Relaxed structures: SnSi3

One point defect at a time was put into SnSi3: Si vacancy (next to 2 Si and 2 Sn); Si-on-Sn antisite; F interstitial. The perfect cell has 32 atoms. Its lattice was held, and the atoms relaxed.

A neutral Si vacancy (next to 2 Si and 2 Sn) in SnSi3 (Cmcm), 32-atom cell, relaxed in r2SCAN (VASP):
{"group": "Imm2", "cell": {"a": 8.095, "b": 16.127, "c": 11.475}, "sites": [["Si", "2a", 0, 0, 0.1778], ["Si", "4c", 0.2353, 0, 0.0592], ["Si", "4c", 0.2448, 0.5, 0.0562], ["Si", "4d", 0, 0.1251, 0.829], ["Si", "4d", 0, 0.2626, 0.1724], ["Si", "4d", 0, 0.3752, 0.8264], ["Si", "8e", 0.2394, 0.2514, 0.0558], ["Si", "8e", 0.2394, 0.376, 0.9433], ["Si", "8e", 0.2395, 0.1237, 0.9436], ["Sn", "2a", 0, 0, 0.6924], ["Sn", "2b", 0, 0.5, 0.6884], ["Sn", "4d", 0, 0.1316, 0.3096], ["Sn", "4d", 0, 0.2492, 0.6893], ["Sn", "4d", 0, 0.4011, 0.3062]]}

A neutral Si vacancy (next to 2 Si and 2 Sn) in SnSi3 (Cmcm), 32-atom cell, relaxed in PBEsol (VASP):
{"group": "Imm2", "cell": {"a": 8.079, "b": 16.097, "c": 11.444}, "sites": [["Si", "2b", 0, 0.5, 0.1763], ["Si", "4c", 0.218, 0, 0.0708], ["Si", "4c", 0.2371, 0.5, 0.0569], ["Si", "4d", 0, 0.1253, 0.8271], ["Si", "4d", 0, 0.2426, 0.1733], ["Si", "4d", 0, 0.3766, 0.8258], ["Si", "8e", 0.2347, 0.1224, 0.9484], ["Si", "8e", 0.2392, 0.2505, 0.0546], ["Si", "8e", 0.2412, 0.3771, 0.9393], ["Sn", "2a", 0, 0, 0.6885], ["Sn", "2b", 0, 0.5, 0.684], ["Sn", "4d", 0, 0.0991, 0.2952], ["Sn", "4d", 0, 0.2507, 0.6884], ["Sn", "4d", 0, 0.3719, 0.3164]]}

A neutral Si-on-Sn antisite in SnSi3 (Cmcm), 32-atom cell, relaxed in r2SCAN (VASP):
{"group": "Imm2", "cell": {"a": 8.095, "b": 16.127, "c": 11.475}, "sites": [["Si", "2a", 0, 0, 0.3113], ["Si", "2a", 0, 0, 0.8261], ["Si", "2b", 0, 0.5, 0.825], ["Si", "4c", 0.2374, 0, 0.9441], ["Si", "4c", 0.2488, 0, 0.434], ["Si", "4d", 0, 0.1176, 0.1851], ["Si", "4d", 0, 0.2498, 0.8262], ["Si", "4d", 0, 0.3759, 0.1693], ["Si", "8e", 0.2344, 0.1234, 0.0608], ["Si", "8e", 0.2366, 0.2482, 0.9446], ["Si", "8e", 0.241, 0.3758, 0.0529], ["Sn", "2b", 0, 0.5, 0.3112], ["Sn", "4d", 0, 0.125, 0.6879], ["Sn", "4d", 0, 0.2508, 0.3117], ["Sn", "4d", 0, 0.375, 0.6882]]}

A neutral Si-on-Sn antisite in SnSi3 (Cmcm), 32-atom cell, relaxed in PBEsol (VASP):
{"group": "Imm2", "cell": {"a": 8.079, "b": 16.097, "c": 11.444}, "sites": [["Si", "2a", 0, 0, 0.8253], ["Si", "2b", 0, 0.5, 0.3116], ["Si", "2b", 0, 0.5, 0.8261], ["Si", "4c", 0.2378, 0.5, 0.9441], ["Si", "4c", 0.2482, 0.5, 0.434], ["Si", "4d", 0, 0.124, 0.169], ["Si", "4d", 0, 0.2501, 0.8262], ["Si", "4d", 0, 0.3824, 0.1854], ["Si", "8e", 0.2344, 0.3765, 0.0609], ["Si", "8e", 0.2371, 0.2519, 0.9447], ["Si", "8e", 0.2416, 0.1241, 0.0527], ["Sn", "2a", 0, 0, 0.3112], ["Sn", "4d", 0, 0.125, 0.6881], ["Sn", "4d", 0, 0.249, 0.3116], ["Sn", "4d", 0, 0.375, 0.6879]]}

A neutral F interstitial in SnSi3 (Cmcm), 32-atom cell, relaxed in r2SCAN (VASP):
33
Lattice="0 8.0954 0 -8.0633 -4.0477 -5.7374 -8.0633 4.0477 5.7374" pbc="T T T"
Si -7.049 4.035 -3.695
Sn -11.087 0.028 -3.573
Sn -6.988 0.014 -3.597
Si -13.147 0.079 -2.063
Si -9.027 0.079 -2.063
Sn -5.047 4.039 -2.106
Sn -13.1 4.058 -2.126
Sn -9.074 4.058 -2.126
Si -5.117 -0.001 -1.872
Si -13.154 6.259 -0.742
Si -9.019 6.259 -0.742
Si -13.11 1.923 -0.622
Si -9.064 1.923 -0.622
Si -5.043 1.938 -0.577
Si -1.004 1.938 -0.577
Si -5.078 6.152 -0.569
Si -0.969 6.152 -0.569
Si -11.087 6.318 0.398
Si -11.087 1.7 0.646
Si -15.108 1.909 0.696
Si -7.066 1.909 0.696
Si -3.024 1.926 0.707
Si -15.058 6.182 0.677
Si -7.116 6.182 0.677
Si -3.024 6.182 0.661
F -11.087 4.755 1.008
Si -7.062 8.082 2.042
Si -3.024 8.088 2.032
Sn -7.123 4.062 2.14
Si -11.087 7.925 2.051
Sn -11.087 3.24 2.729
Sn -9.064 8.087 3.631
Si -8.994 4.047 3.865

A neutral F interstitial in SnSi3 (Cmcm), 32-atom cell, relaxed in PBEsol (VASP):
33
Lattice="0 8.0795 0 -8.0486 -4.0397 -5.7219 -8.0486 4.0397 5.7219" pbc="T T T"
Si -7.037 4.026 -3.682
Sn -11.067 0.035 -3.564
Sn -6.972 0.012 -3.592
Si -13.125 0.088 -2.063
Si -9.008 0.088 -2.063
Sn -5.038 4.047 -2.097
Sn -13.076 4.052 -2.117
Sn -9.058 4.052 -2.117
Si -5.107 0.014 -1.867
Si -13.133 6.25 -0.744
Si -9.001 6.25 -0.744
Si -13.088 1.925 -0.618
Si -9.046 1.925 -0.618
Si -5.032 1.951 -0.572
Si -1.005 1.951 -0.572
Si -5.072 6.15 -0.565
Si -0.965 6.15 -0.565
Si -11.067 6.284 0.397
Si -11.067 1.672 0.637
Si -15.082 1.905 0.694
Si -7.051 1.905 0.694
Si -3.018 1.931 0.709
Si -15.028 6.168 0.676
Si -7.105 6.168 0.676
Si -3.018 6.174 0.654
F -11.067 4.694 0.971
Si -7.048 8.066 2.04
Si -3.018 8.074 2.028
Sn -7.113 4.052 2.13
Si -11.067 7.888 2.057
Sn -11.067 3.184 2.746
Sn -9.047 8.087 3.625
Si -8.978 4.053 3.855
